Relaxed structures: TaFeGa5

Biaxial strain was applied to TaFeGa5 in the (001) plane. Positive strain is tensile. Indices refer to the conventional cell of the ordered crystal (P4/mmm). The atoms and the rest of the lattice relaxed, so that the only stress is the imposed one.

TaFeGa5 (P4/mmm), relaxed in LDA (GPAW):
{"group": "P4/mmm", "cell": {"a": 4.003, "c": 6.435}, "sites": [["Fe", "1b", 0, 0, 0.5], ["Ga", "1c", 0.5, 0.5, 0], ["Ga", "4i", 0, 0.5, 0.3006], ["Ta", "1a", 0, 0, 0]]}

TaFeGa5 (P4/mmm), relaxed in rSCAN (VASP):
{"group": "P4/mmm", "cell": {"a": 4.033, "c": 6.515}, "sites": [["Fe", "1b", 0, 0, 0.5], ["Ga", "1c", 0.5, 0.5, 0], ["Ga", "4i", 0, 0.5, 0.301], ["Ta", "1a", 0, 0, 0]]}

TaFeGa5 (P4/mmm), -0.75% biaxial strain in the (001) plane, relaxed in r2SCAN (VASP):
{"group": "P4/mmm", "cell": {"a": 4.008, "c": 6.555}, "sites": [["Fe", "1b", 0, 0, 0.5], ["Ga", "1c", 0.5, 0.5, 0], ["Ga", "4i", 0, 0.5, 0.3019], ["Ta", "1a", 0, 0, 0]]}

TaFeGa5 (P4/mmm), -0.75% biaxial strain in the (001) plane, relaxed in PBEsol (VASP):
{"group": "P4/mmm", "cell": {"a": 4.001, "c": 6.521}, "sites": [["Fe", "1b", 0, 0, 0.5], ["Ga", "1c", 0.5, 0.5, 0], ["Ga", "4i", 0, 0.5, 0.301], ["Ta", "1a", 0, 0, 0]]}

TaFeGa5 (P4/mmm), -0.75% biaxial strain in the (001) plane, relaxed in LDA (GPAW):
{"group": "P4/mmm", "cell": {"a": 3.973, "c": 6.485}, "sites": [["Fe", "1b", 0, 0, 0.5], ["Ga", "1c", 0.5, 0.5, 0], ["Ga", "4i", 0, 0.5, 0.301], ["Ta", "1a", 0, 0, 0]]}

TaFeGa5 (P4/mmm), -1.5% biaxial strain in the (001) plane, relaxed in r2SCAN (VASP):
{"group": "P4/mmm", "cell": {"a": 3.977, "c": 6.604}, "sites": [["Fe", "1b", 0, 0, 0.5], ["Ga", "1c", 0.5, 0.5, 0], ["Ga", "4i", 0, 0.5, 0.3021], ["Ta", "1a", 0, 0, 0]]}

TaFeGa5 (P4/mmm), -1.5% biaxial strain in the (001) plane, relaxed in PBEsol (VASP):
{"group": "P4/mmm", "cell": {"a": 3.971, "c": 6.57}, "sites": [["Fe", "1b", 0, 0, 0.5], ["Ga", "1c", 0.5, 0.5, 0], ["Ga", "4i", 0, 0.5, 0.3012], ["Ta", "1a", 0, 0, 0]]}

TaFeGa5 (P4/mmm), -1.5% biaxial strain in the (001) plane, relaxed in LDA (GPAW):
{"group": "P4/mmm", "cell": {"a": 3.943, "c": 6.536}, "sites": [["Fe", "1b", 0, 0, 0.5], ["Ga", "1c", 0.5, 0.5, 0], ["Ga", "4i", 0, 0.5, 0.3013], ["Ta", "1a", 0, 0, 0]]}

TaFeGa5 (P4/mmm), -2.25% biaxial strain in the (001) plane, relaxed in r2SCAN (VASP):
{"group": "P4/mmm", "cell": {"a": 3.947, "c": 6.652}, "sites": [["Fe", "1b", 0, 0, 0.5], ["Ga", "1c", 0.5, 0.5, 0], ["Ga", "4i", 0, 0.5, 0.3022], ["Ta", "1a", 0, 0, 0]]}

TaFeGa5 (P4/mmm), -2.25% biaxial strain in the (001) plane, relaxed in PBEsol (VASP):
{"group": "P4/mmm", "cell": {"a": 3.94, "c": 6.62}, "sites": [["Fe", "1b", 0, 0, 0.5], ["Ga", "1c", 0.5, 0.5, 0], ["Ga", "4i", 0, 0.5, 0.3013], ["Ta", "1a", 0, 0, 0]]}

TaFeGa5 (P4/mmm), -2.25% biaxial strain in the (001) plane, relaxed in LDA (GPAW):
{"group": "P4/mmm", "cell": {"a": 3.913, "c": 6.586}, "sites": [["Fe", "1b", 0, 0, 0.5], ["Ga", "1c", 0.5, 0.5, 0], ["Ga", "4i", 0, 0.5, 0.3014], ["Ta", "1a", 0, 0, 0]]}

TaFeGa5 (P4/mmm), -2.25% biaxial strain in the (001) plane, relaxed in rSCAN (VASP):
{"group": "P4/mmm", "cell": {"a": 3.939, "c": 6.658}, "sites": [["Fe", "1b", 0, 0, 0.5], ["Ga", "1c", 0.5, 0.5, 0], ["Ga", "4i", 0, 0.5, 0.301], ["Ta", "1a", 0, 0, 0]]}

TaFeGa5 (P4/mmm), -2.25% biaxial strain in the (001) plane, other dimensions held, relaxed in r2SCAN (VASP):
{"group": "P4/mmm", "cell": {"a": 3.947, "c": 6.505}, "sites": [["Fe", "1b", 0, 0, 0.5], ["Ga", "1c", 0.5, 0.5, 0], ["Ga", "4i", 0, 0.5, 0.3014], ["Ta", "1a", 0, 0, 0]]}

TaFeGa5 (P4/mmm), -2.25% biaxial strain in the (001) plane, other dimensions held, relaxed in PBEsol (VASP):
{"group": "P4/mmm", "cell": {"a": 3.94, "c": 6.471}, "sites": [["Fe", "1b", 0, 0, 0.5], ["Ga", "1c", 0.5, 0.5, 0], ["Ga", "4i", 0, 0.5, 0.3006], ["Ta", "1a", 0, 0, 0]]}

TaFeGa5 (P4/mmm), -2.25% biaxial strain in the (001) plane, other dimensions held, relaxed in LDA (GPAW):
{"group": "P4/mmm", "cell": {"a": 3.913, "c": 6.435}, "sites": [["Fe", "1b", 0, 0, 0.5], ["Ga", "1c", 0.5, 0.5, 0], ["Ga", "4i", 0, 0.5, 0.3006], ["Ta", "1a", 0, 0, 0]]}
